Relaxed structures: Ru3IrCu2Al6

One point defect at a time was put into Ru3IrCu2Al6: Al vacancy (next to 6 Al, 4 Cu and 4 Ir); Ru vacancy (14-fold site); O interstitial. The perfect cell has 48 atoms. Its lattice was held, and the atoms relaxed.

Ru3IrCu2Al6 (P4/mmm), relaxed in r2SCAN+rVV10:
{"group": "P4/mmm", "cell": {"a": 2.998, "c": 17.506}, "sites": [["Al", "2g", 0, 0, 0.0835], ["Al", "2g", 0, 0, 0.2467], ["Al", "2g", 0, 0, 0.4143], ["Cu", "2h", 0.5, 0.5, 0.332], ["Ir", "1d", 0.5, 0.5, 0.5], ["Ru", "1c", 0.5, 0.5, 0], ["Ru", "2h", 0.5, 0.5, 0.1703]]}

A neutral Al vacancy (next to 6 Al, 4 Cu and 4 Ir) in Ru3IrCu2Al6 (P4/mmm), 48-atom cell, relaxed in r2SCAN:
{"group": "I4mm", "cell": {"a": 6.009, "c": 35.094}, "sites": [["Al", "2a", 0, 0, 0.0416], ["Al", "2a", 0, 0, 0.1238], ["Al", "2a", 0, 0, 0.2107], ["Al", "2a", 0, 0, 0.3775], ["Al", "2a", 0, 0, 0.4573], ["Al", "2a", 0, 0, 0.5417], ["Al", "2a", 0, 0, 0.624], ["Al", "2a", 0, 0, 0.7108], ["Al", "2a", 0, 0, 0.7933], ["Al", "2a", 0, 0, 0.8743], ["Al", "2a", 0, 0, 0.9575], ["Al", "4b", 0, 0.5, 0.0416], ["Al", "4b", 0, 0.5, 0.1239], ["Al", "4b", 0, 0.5, 0.2092], ["Al", "4b", 0, 0.5, 0.292], ["Al", "4b", 0, 0.5, 0.3752], ["Al", "4b", 0, 0.5, 0.4572], ["Cu", "8c", 0.2362, 0.2362, 0.3322], ["Cu", "8c", 0.2496, 0.2496, 0.167], ["Ir", "8c", 0.2496, 0.2496, 0.2516], ["Ru", "8c", 0.2486, 0.2486, 0.9136], ["Ru", "8c", 0.2498, 0.2498, 0.4994], ["Ru", "8c", 0.2499, 0.2499, 0.5852]]}

A neutral Al vacancy (next to 6 Al, 4 Cu and 4 Ir) in Ru3IrCu2Al6 (P4/mmm), 48-atom cell, relaxed in PBEsol:
{"group": "I4mm", "cell": {"a": 6.001, "c": 34.994}, "sites": [["Al", "2a", 0, 0, 0.0416], ["Al", "2a", 0, 0, 0.1241], ["Al", "2a", 0, 0, 0.2107], ["Al", "2a", 0, 0, 0.3773], ["Al", "2a", 0, 0, 0.4572], ["Al", "2a", 0, 0, 0.5417], ["Al", "2a", 0, 0, 0.6242], ["Al", "2a", 0, 0, 0.7108], ["Al", "2a", 0, 0, 0.7935], ["Al", "2a", 0, 0, 0.8738], ["Al", "2a", 0, 0, 0.9575], ["Al", "4b", 0, 0.5, 0.0416], ["Al", "4b", 0, 0.5, 0.1242], ["Al", "4b", 0, 0.5, 0.2091], ["Al", "4b", 0, 0.5, 0.2923], ["Al", "4b", 0, 0.5, 0.375], ["Al", "4b", 0, 0.5, 0.4572], ["Cu", "8c", 0.234, 0.234, 0.332], ["Cu", "8c", 0.2496, 0.2496, 0.1671], ["Ir", "8c", 0.2493, 0.2493, 0.2517], ["Ru", "8c", 0.2483, 0.2483, 0.9136], ["Ru", "8c", 0.2498, 0.2498, 0.4994], ["Ru", "8c", 0.2499, 0.2499, 0.5852]]}

A neutral Al vacancy (next to 6 Al, 4 Cu and 4 Ir) in Ru3IrCu2Al6 (P4/mmm), 48-atom cell, relaxed in r2SCAN+rVV10:
{"group": "I4mm", "cell": {"a": 5.995, "c": 35.013}, "sites": [["Al", "2a", 0, 0, 0.0416], ["Al", "2a", 0, 0, 0.124], ["Al", "2a", 0, 0, 0.2106], ["Al", "2a", 0, 0, 0.3773], ["Al", "2a", 0, 0, 0.4572], ["Al", "2a", 0, 0, 0.5417], ["Al", "2a", 0, 0, 0.6242], ["Al", "2a", 0, 0, 0.7108], ["Al", "2a", 0, 0, 0.7934], ["Al", "2a", 0, 0, 0.874], ["Al", "2a", 0, 0, 0.9574], ["Al", "4b", 0, 0.5, 0.0417], ["Al", "4b", 0, 0.5, 0.1241], ["Al", "4b", 0, 0.5, 0.2091], ["Al", "4b", 0, 0.5, 0.2921], ["Al", "4b", 0, 0.5, 0.375], ["Al", "4b", 0, 0.5, 0.4572], ["Cu", "8c", 0.2353, 0.2353, 0.3321], ["Cu", "8c", 0.2497, 0.2497, 0.1671], ["Ir", "8c", 0.2494, 0.2494, 0.2516], ["Ru", "8c", 0.2485, 0.2485, 0.9136], ["Ru", "8c", 0.2498, 0.2498, 0.4994], ["Ru", "8c", 0.2499, 0.2499, 0.5853]]}

A neutral Ru vacancy (14-fold site) in Ru3IrCu2Al6 (P4/mmm), 48-atom cell, relaxed in r2SCAN:
{"group": "I4mm", "cell": {"a": 6.009, "c": 35.094}, "sites": [["Al", "8c", 0.2448, 0.2448, 0.6274], ["Al", "8c", 0.2459, 0.2459, 0.2087], ["Al", "8c", 0.2489, 0.2489, 0.0429], ["Al", "8c", 0.2494, 0.2494, 0.7915], ["Al", "8c", 0.2499, 0.2499, 0.9573], ["Al", "8c", 0.2499, 0.2499, 0.8729], ["Cu", "2a", 0, 0, 0.0844], ["Cu", "2a", 0, 0, 0.4161], ["Cu", "2a", 0, 0, 0.5827], ["Cu", "2a", 0, 0, 0.9157], ["Cu", "4b", 0, 0.5, 0.0849], ["Cu", "4b", 0, 0.5, 0.4157], ["Ir", "2a", 0, 0, 0.5001], ["Ir", "2a", 0, 0, 0.9999], ["Ir", "4b", 0, 0.5, 0.0006], ["Ru", "2a", 0, 0, 0.1642], ["Ru", "2a", 0, 0, 0.2507], ["Ru", "2a", 0, 0, 0.335], ["Ru", "2a", 0, 0, 0.7489], ["Ru", "2a", 0, 0, 0.8349], ["Ru", "4b", 0, 0.5, 0.1649], ["Ru", "4b", 0, 0.5, 0.249], ["Ru", "4b", 0, 0.5, 0.3348]]}

A neutral Ru vacancy (14-fold site) in Ru3IrCu2Al6 (P4/mmm), 48-atom cell, relaxed in PBEsol:
{"group": "I4mm", "cell": {"a": 6.001, "c": 34.994}, "sites": [["Al", "8c", 0.2438, 0.2438, 0.6273], ["Al", "8c", 0.2479, 0.2479, 0.2084], ["Al", "8c", 0.2487, 0.2487, 0.0431], ["Al", "8c", 0.2494, 0.2494, 0.7915], ["Al", "8c", 0.25, 0.25, 0.3732], ["Al", "8c", 0.25, 0.25, 0.4573], ["Cu", "2a", 0, 0, 0.0846], ["Cu", "2a", 0, 0, 0.4161], ["Cu", "2a", 0, 0, 0.5826], ["Cu", "2a", 0, 0, 0.9157], ["Cu", "4b", 0, 0.5, 0.0849], ["Cu", "4b", 0, 0.5, 0.4157], ["Ir", "2a", 0, 0, 0.5002], ["Ir", "2a", 0, 0, 0.9999], ["Ir", "4b", 0, 0.5, 0.0007], ["Ru", "2a", 0, 0, 0.1642], ["Ru", "2a", 0, 0, 0.2505], ["Ru", "2a", 0, 0, 0.3348], ["Ru", "2a", 0, 0, 0.7492], ["Ru", "2a", 0, 0, 0.835], ["Ru", "4b", 0, 0.5, 0.1649], ["Ru", "4b", 0, 0.5, 0.2489], ["Ru", "4b", 0, 0.5, 0.3347]]}

A neutral Ru vacancy (14-fold site) in Ru3IrCu2Al6 (P4/mmm), 48-atom cell, relaxed in r2SCAN+rVV10:
{"group": "I4mm", "cell": {"a": 5.995, "c": 35.013}, "sites": [["Al", "8c", 0.2444, 0.2444, 0.6273], ["Al", "8c", 0.2465, 0.2465, 0.2086], ["Al", "8c", 0.2489, 0.2489, 0.043], ["Al", "8c", 0.2495, 0.2495, 0.7915], ["Al", "8c", 0.2499, 0.2499, 0.8731], ["Al", "8c", 0.2499, 0.2499, 0.9572], ["Cu", "2a", 0, 0, 0.0844], ["Cu", "2a", 0, 0, 0.4161], ["Cu", "2a", 0, 0, 0.5827], ["Cu", "2a", 0, 0, 0.9157], ["Cu", "4b", 0, 0.5, 0.0848], ["Cu", "4b", 0, 0.5, 0.4158], ["Ir", "2a", 0, 0, 0.5001], ["Ir", "2a", 0, 0, 0.9999], ["Ir", "4b", 0, 0.5, 0.0005], ["Ru", "2a", 0, 0, 0.1642], ["Ru", "2a", 0, 0, 0.2507], ["Ru", "2a", 0, 0, 0.335], ["Ru", "2a", 0, 0, 0.749], ["Ru", "2a", 0, 0, 0.8349], ["Ru", "4b", 0, 0.5, 0.1649], ["Ru", "4b", 0, 0.5, 0.249], ["Ru", "4b", 0, 0.5, 0.3348]]}

A neutral O interstitial in Ru3IrCu2Al6 (P4/mmm), 48-atom cell, relaxed in r2SCAN:
49
Lattice="0 6.0085 0 -6.0085 0 0 3.0043 3.0043 17.5472" pbc="T T T"
Ru -4.478 1.531 0.041
Ru -1.47 1.531 0.041
Ru -4.476 4.533 0.04
Ru -1.471 4.533 0.04
Al -2.974 3.033 1.484
Al 0.031 3.032 1.489
Al -2.974 6.034 1.482
Al 0.031 6.035 1.484
Ru -4.472 1.527 2.993
Ru -1.475 1.527 2.993
Ru -4.475 4.535 2.997
Ru -1.472 4.535 2.997
Al -2.974 3.032 4.313
Al 0.031 3.027 4.305
Al -2.974 6.035 4.315
Al 0.031 6.04 4.312
Cu -4.479 1.535 5.79
Cu -1.469 1.535 5.79
Cu -4.487 4.527 5.787
Cu -1.46 4.527 5.787
Al -2.974 3.034 7.208
Al 0.031 3.029 7.182
Al -2.974 6.037 7.183
Al 0.031 6.041 7.209
Ir -4.465 1.528 8.699
Ir -1.483 1.528 8.699
Ir -4.471 4.545 8.685
Ir -1.476 4.545 8.685
Al 0.031 3.007 9.991
Al -2.974 6.019 10.15
Al -2.974 3.015 10.244
Al 0.031 6.049 10.235
O 0.031 3.342 11.665
Cu -1.657 4.673 11.757
Cu 1.719 4.673 11.757
Cu -1.624 7.329 11.756
Cu 1.685 7.329 11.756
Al -2.974 3.02 13.276
Al 0.031 6.054 13.288
Al 0.031 3.018 13.386
Al -2.974 6.024 13.375
Ru -1.47 4.54 14.636
Ru 1.532 4.54 14.636
Ru -1.476 7.545 14.626
Ru 1.537 7.545 14.626
Al -2.974 3.032 16.135
Al -2.974 6.04 16.148
Al 0.031 6.041 16.135
Al 0.031 3.031 16.153

A neutral O interstitial in Ru3IrCu2Al6 (P4/mmm), 48-atom cell, relaxed in PBEsol:
49
Lattice="0 6.0011 0 -6.0011 0 0 3.0006 3.0006 17.4968" pbc="T T T"
Ru -4.472 1.529 0.044
Ru -1.468 1.529 0.044
Ru -4.471 4.526 0.04
Ru -1.469 4.526 0.04
Al -2.97 3.03 1.483
Al 0.031 3.028 1.488
Al -2.97 6.024 1.482
Al 0.031 6.025 1.483
Ru -4.466 1.523 2.982
Ru -1.474 1.523 2.982
Ru -4.47 4.527 2.989
Ru -1.47 4.527 2.989
Al -2.97 3.025 4.31
Al 0.031 3.018 4.301
Al -2.97 6.024 4.31
Al 0.031 6.032 4.308
Cu -4.472 1.529 5.774
Cu -1.468 1.529 5.774
Cu -4.484 4.518 5.77
Cu -1.456 4.518 5.77
Al -2.97 3.027 7.186
Al 0.031 3.021 7.162
Al -2.97 6.024 7.158
Al 0.031 6.031 7.187
Ir -4.457 1.521 8.67
Ir -1.483 1.521 8.67
Ir -4.466 4.536 8.653
Ir -1.474 4.536 8.653
Al 0.031 2.982 9.976
Al -2.97 6.01 10.117
Al -2.97 3.006 10.225
Al 0.031 6.03 10.212
O 0.031 3.461 11.629
Cu -1.677 4.671 11.725
Cu 1.738 4.671 11.725
Cu -1.605 7.313 11.716
Cu 1.666 7.313 11.716
Al -2.97 3.011 13.22
Al 0.031 6.043 13.241
Al 0.031 3.009 13.335
Al -2.97 6.023 13.332
Ru -1.47 4.534 14.6
Ru 1.531 4.534 14.6
Ru -1.474 7.538 14.586
Ru 1.535 7.538 14.586
Al -2.97 3.028 16.088
Al 0.031 3.029 16.105
Al -2.97 6.033 16.101
Al 0.031 6.033 16.086

A neutral O interstitial in Ru3IrCu2Al6 (P4/mmm), 48-atom cell, relaxed in r2SCAN+rVV10:
49
Lattice="0 5.9952 0 -5.9952 0 0 2.9976 2.9976 17.5065" pbc="T T T"
Ru -4.468 1.528 0.041
Ru -1.466 1.528 0.041
Ru -4.466 4.523 0.04
Ru -1.468 4.523 0.04
Al -2.967 3.027 1.482
Al 0.031 3.026 1.487
Al -2.967 6.021 1.481
Al 0.031 6.022 1.482
Ru -4.463 1.524 2.986
Ru -1.472 1.524 2.986
Ru -4.465 4.524 2.99
Ru -1.469 4.524 2.99
Al -2.967 3.025 4.309
Al 0.031 3.02 4.301
Al -2.967 6.021 4.31
Al 0.031 6.026 4.308
Cu -4.469 1.531 5.778
Cu -1.465 1.531 5.778
Cu -4.477 4.517 5.776
Cu -1.457 4.517 5.776
Al -2.967 3.027 7.19
Al 0.031 3.023 7.165
Al -2.967 6.022 7.165
Al 0.031 6.026 7.192
Ir -4.454 1.522 8.679
Ir -1.48 1.522 8.679
Ir -4.461 4.535 8.668
Ir -1.474 4.535 8.668
Al 0.031 2.997 9.967
Al -2.967 6.007 10.132
Al -2.967 3.008 10.223
Al 0.031 6.034 10.214
O 0.031 3.335 11.638
Cu -1.65 4.661 11.727
Cu 1.711 4.661 11.727
Cu -1.613 7.321 11.725
Cu 1.674 7.321 11.725
Al -2.967 3.014 13.237
Al -2.967 6.013 13.333
Al 0.031 6.04 13.25
Al 0.031 3.011 13.356
Ru -1.468 4.53 14.6
Ru 1.529 4.53 14.6
Ru -1.473 7.527 14.591
Ru 1.535 7.527 14.591
Al -2.967 3.026 16.096
Al 0.031 3.025 16.114
Al -2.967 6.027 16.108
Al 0.031 6.027 16.095
